Relaxed structures: W2MoS4Te2

In W2MoS4Te2, every Mo atom was replaced by V, Nb, Ta or Re. Each began in the structure of W2MoS4Te2, and the atoms and the lattice relaxed within its symmetry.

W2MoS4Te2 (P3m1), unstable to distortion according to a learned potential, relaxed in rev-vdW-DF2 (VASP):
{"group": "P3m1", "cell": {"a": 3.277, "c": 20.141}, "sites": [["Mo", "1a", 0, 0, 0.6405], ["S", "1a", 0, 0, 0.2312], ["S", "1a", 0, 0, 0.3842], ["S", "1b", "1/3", "2/3", 0.0803], ["S", "1b", "1/3", "2/3", 0.9273], ["Te", "1b", "1/3", "2/3", 0.5451], ["Te", "1b", "1/3", "2/3", 0.7359], ["W", "1a", 0, 0, 0.0038], ["W", "1b", "1/3", "2/3", 0.3077]]}
